Trigonal TmPrFe4Co13 from first principles

The starting structure is that of SmNdFe4Co13 (R3m), with Sm replaced by Pr, and Nd replaced by Tm.

Method
VASP relaxed the atoms and the lattice in PBE, with PBE PAW potentials (Fe_pv, Co, Pr_3, Tm_3), a 520 eV cutoff, Gaussian smearing of 0.1 eV and 4×4×4 k-points along the computed cell's own vectors. The spins are collinear and spin–orbit coupling is left out, so no moment has an orbital part. An atom's moment is the part within a sphere round it, so the atoms' moments needn't add up to the cell's. In a test, such moments on V to Ni lay typically 0.2 to 0.4 μB from measured ordered moments.

Computing times, on virtual CPUs of a shared Intel Xeon server
Method | k-points | Work | Runs | Total CPU time
PBE (VASP) | 4×4×4 | 1 cell of 19 atoms, relaxed | 2 | 43 min
A total includes any relaxation, mostly from another method's geometry, and further runs for band edges, spin states, other properties or references, whose cells and meshes can differ.

The 4f electrons of Pr are frozen in the core, as in Pr³⁺, so no computed moment includes theirs. By Hund's rules the free ion has 3.2 μB, from spin and orbit together, and a crystal's field can lower that. The 4f electrons of Tm are frozen in the core, as in Tm³⁺, so no computed moment includes theirs. By Hund's rules the free ion has 7 μB, from spin and orbit together, and a crystal's field can lower that. The PBE formation energy is against the pure elements, each relaxed by the same method, and has no fitted corrections. In a test on known compounds, such values lay typically 0.05 eV per atom from measured enthalpies, and over 0.18 in one case of ten. It doesn't show whether the crystal is stable against other compounds.

Structure
The crystal is trigonal, R3m (No. 160, hexagonal axes), with a = 8.355 Å, c = 12.231 Å. These and the sites are of the conventional cell, and the computed one has 19 atoms.

Element | Site | Position | Spin moment in PBE, without the 4f electrons of Pr and Tm (μB)
Fe | 9b | 0.3269, 0.1635, 0.1679 | 2.41
Fe | 3a | 0, 0, 0.9076 | 2.69
Co | 18c | 0.0013, 0.2884, 0.0004 | 1.53
Co | 9b | 0.5002, 0.0004, 0.1540 | 1.53
Co | 9b | 0.1676, 0.3351, 0.1766 | 1.51
Co | 3a | 0, 0, 0.0975 | 1.57
Pr | 3a | 0, 0, 0.6556 | −0.25
Tm | 3a | 0, 0, 0.3413 | −0.43

Results
Property | Method and value
Net spin moment of the 19-atom cell, without the 4f electrons of Pr and Tm | PBE gives 28.43 μB
Formation energy | PBE gives −0.076 eV/atom
Volume | PBE gives 12.97 Å³ per atom

In PBE the state given has antiparallel spins that don't cancel, and no gap or one of under 0.1 eV. Its spins started with sizes of 3 μB on Fe and 2.5 μB on Co. The crystal was relaxed from a start with parallel spins. No other order was tried, so the true one is left open. The relaxation kept the symmetry of the atoms and their starting spins. Any distortions of under 0.02 Å were then averaged out.